Relaxed structures: WMoS4

A uniaxial stress strained a sheet of WMoS4 in its plane, at right angles to a shortest lattice vector. Positive strain is tensile. The atoms and the rest of the lattice relaxed, so that the only stress is the imposed one.

A sheet of WMoS4, -0.75% uniaxial strain in its plane, at right angles to a shortest lattice vector, relaxed in PBEsol (VASP):
6
Lattice="5.405 0 0 0 3.1487 0 0 0 16.1393" pbc="T T F"
S 3.602 0 6.503
S 0.901 1.574 6.504
Mo 1.794 0 8.07
W 4.505 1.574 8.07
S 3.602 0 9.636
S 0.901 1.574 9.635

A sheet of WMoS4, +0.75% uniaxial strain in its plane, at right angles to a shortest lattice vector, relaxed in PBEsol (VASP):
6
Lattice="5.4867 0 0 0 3.1385 0 0 0 16.1393" pbc="T T F"
S 3.655 0 6.51
S 0.912 1.569 6.51
Mo 1.824 0 8.07
W 4.578 1.569 8.07
S 3.655 0 9.629
S 0.912 1.569 9.629

A sheet of WMoS4, +1.5% uniaxial strain in its plane, at right angles to a shortest lattice vector, relaxed in PBEsol (VASP):
6
Lattice="5.5275 0 0 0 3.1338 0 0 0 16.1393" pbc="T T F"
S 3.682 0 6.514
S 0.917 1.567 6.514
Mo 1.839 0 8.07
W 4.614 1.567 8.07
S 3.682 0 9.626
S 0.917 1.567 9.626

A sheet of WMoS4, +1.5% uniaxial strain in its plane, at right angles to a shortest lattice vector, other dimensions held, relaxed in PBEsol (VASP):
6
Lattice="5.5275 0 0 0 3.1435 0 0 0 16.1393" pbc="T T F"
S 3.682 0 6.515
S 0.917 1.572 6.515
Mo 1.839 0 8.07
W 4.613 1.572 8.07
S 3.682 0 9.624
S 0.917 1.572 9.624
